Relaxed structures: SrTaO3

In SrTaO3, every Sr atom was replaced by Ca, Ba or Pb. Each began in the structure of SrTaO3, and the atoms and the lattice relaxed within its symmetry.

CaTaO3 (I4/mcm), unstable to distortion according to a learned potential, relaxed in r2SCAN (VASP):
{"group": "I4/mcm", "cell": {"a": 5.547, "c": 8.068}, "sites": [["Ca", "4b", 0, 0.5, 0.25], ["O", "4a", 0, 0, 0.25], ["O", "8h", 0.1892, 0.3108, 0.5], ["Ta", "4c", 0, 0, 0]]}

CaTaO3 (I4/mcm), unstable to distortion according to a learned potential, relaxed in PBEsol (GPAW):
{"group": "I4/mcm", "cell": {"a": 5.527, "c": 8.042}, "sites": [["Ca", "4b", 0, 0.5, 0.25], ["O", "4a", 0, 0, 0.25], ["O", "8h", 0.1878, 0.3122, 0.5], ["Ta", "4c", 0, 0, 0]]}

BaTaO3 (Pm-3m), relaxed in r2SCAN (VASP):
{"group": "Pm-3m", "cell": {"a": 4.096}, "sites": [["Ba", "1b", 0.5, 0.5, 0.5], ["O", "3d", 0, 0, 0.5], ["Ta", "1a", 0, 0, 0]]}

PbTaO3 (Pm-3m), relaxed in r2SCAN (VASP):
{"group": "Pm-3m", "cell": {"a": 4.058}, "sites": [["O", "3d", 0, 0, 0.5], ["Pb", "1b", 0.5, 0.5, 0.5], ["Ta", "1a", 0, 0, 0]]}

CaTaO3 (I4/mcm), held on the lattice of SrTaO3, relaxed in r2SCAN (VASP):
{"group": "I4/mcm", "cell": {"a": 5.698, "c": 8.09}, "sites": [["Ca", "4b", 0, 0.5, 0.25], ["O", "4a", 0, 0, 0.25], ["O", "8h", 0.1992, 0.3008, 0.5], ["Ta", "4c", 0, 0, 0]]}

CaTaO3 (I4/mcm), held on the lattice of SrTaO3, relaxed in PBEsol (GPAW):
{"group": "I4/mcm", "cell": {"a": 5.673, "c": 8.066}, "sites": [["Ca", "4b", 0, 0.5, 0.25], ["O", "4a", 0, 0, 0.25], ["O", "8h", 0.1979, 0.3021, 0.5], ["Ta", "4c", 0, 0, 0]]}
